Relaxed structures: Ta3NbO10

In Ta3NbO10, every Nb atom was replaced by V or Sb. Each began in the structure of Ta3NbO10, and the atoms and the lattice relaxed within its symmetry.

Ta3NbO10 (P4mm), unstable to distortion according to a learned potential, relaxed in PBEsol (VASP):
{"group": "P4mm", "cell": {"a": 5.245, "c": 9.591}, "sites": [["Nb", "1b", 0.5, 0.5, 0.3031], ["O", "1a", 0, 0, 0.0004], ["O", "1b", 0.5, 0.5, 0.4997], ["O", "4d", 0.2499, 0.2499, 0.7499], ["O", "4d", 0.2505, 0.2505, 0.2502], ["Ta", "1a", 0, 0, 0.1968], ["Ta", "1a", 0, 0, 0.8033], ["Ta", "1b", 0.5, 0.5, 0.6963]]}

Ta3VO10 (P4mm), held on the lattice of Ta3NbO10, relaxed in PBEsol (VASP):
{"group": "P4mm", "cell": {"a": 5.245, "c": 9.591}, "sites": [["O", "1a", 0, 0, 0.0061], ["O", "1b", 0.5, 0.5, 0.487], ["O", "4d", 0.2499, 0.2499, 0.7462], ["O", "4d", 0.2573, 0.2573, 0.2558], ["Ta", "1a", 0, 0, 0.2054], ["Ta", "1a", 0, 0, 0.8049], ["Ta", "1b", 0.5, 0.5, 0.6874], ["V", "1b", 0.5, 0.5, 0.3011]]}
